Crystal record: NaZr2BiTe2 (R-3m)

NaZr2BiTe2 was modelled from NaZr2AsTe2 (R-3m) by replacing As by Bi.

Method
Structure relaxed by r2SCAN in our DFT code. Relaxed separately: the hybrid HSE06 (our DFT code), PBEsol (our DFT code) and the machine-learned potential MACE-MPA-0.

Computing times, on virtual CPUs of a shared AMD EPYC server
Method | k-points | One run
r2SCAN (our DFT code) | 11×11×11 | 2.3 min on 1 CPU
PBEsol (our DFT code) | 11×11×11 | 88 s on 1 CPU
TPSS (VASP) | 11×11×11 | not given
HISS (our DFT code) | 9×9×9 | 46 s on 16 CPUs
HSE06 (our DFT code) | 9×9×9 | 45 s on 16 CPUs
MACE-MPA-0 | n/a | under 1 s on 1 CPU
One run is the wall time to compute the 6-atom cell from scratch, at fixed geometry with those k-points, plus any analysis of its bands, orbitals and charges, which differs between methods.

HSE06 tends to make a metal's bands too wide and its moments too large, so a GGA is often nearer to measurement. The density of states is a broadened average over interpolated bands, and can be 20% or more from the value at the Fermi level itself.

Structure
data_NaZr2BiTe2
_symmetry_space_group_name_H-M 'R-3m'
_symmetry_Int_Tables_number 166
_cell_length_a 4.215
_cell_length_b 4.215
_cell_length_c 32.905
_cell_angle_alpha 90
_cell_angle_beta 90
_cell_angle_gamma 120
loop_
_atom_site_label
_atom_site_fract_x
_atom_site_fract_y
_atom_site_fract_z
Na1 0 0 0
Bi1 0 0 0.5
Zr1 0 0 0.1167
Te1 0 0 0.2695

Stability
At 0 K, r2SCAN finds no imaginary vibration at the zone centre, though MACE-MPA-0 finds it unstable, with imaginary vibration in a supercell of 24 atoms (down to 42i cm⁻¹).

Properties
Formation energy (eV/atom): r2SCAN gives −0.847, HSE06 gives −0.823, PBEsol gives −0.703, MACE-MPA-0 gives −0.707
Volume per atom (Å³): r2SCAN gives 28.12, HSE06 gives 27.78, PBEsol gives 27.20, MACE-MPA-0 gives 28.25
Bulk modulus (GPa): PBEsol gives 47, MACE-MPA-0 gives 40
Density of states at E_F (states/eV per atom): r2SCAN gives 0.39, HSE06 gives 0.29, PBEsol gives 0.41
Shear modulus (GPa): PBEsol gives 21, MACE-MPA-0 gives 16
Debye temperature from elasticity (K): PBEsol gives 196, MACE-MPA-0 gives 173
Highest phonon at Γ (cm⁻¹): r2SCAN gives 191, HSE06 gives 198, PBEsol gives 196, MACE-MPA-0 gives 183

It has no band gap in r2SCAN, and the states at the Fermi level are mainly Zr d. It has none in HISS or HSE06 either.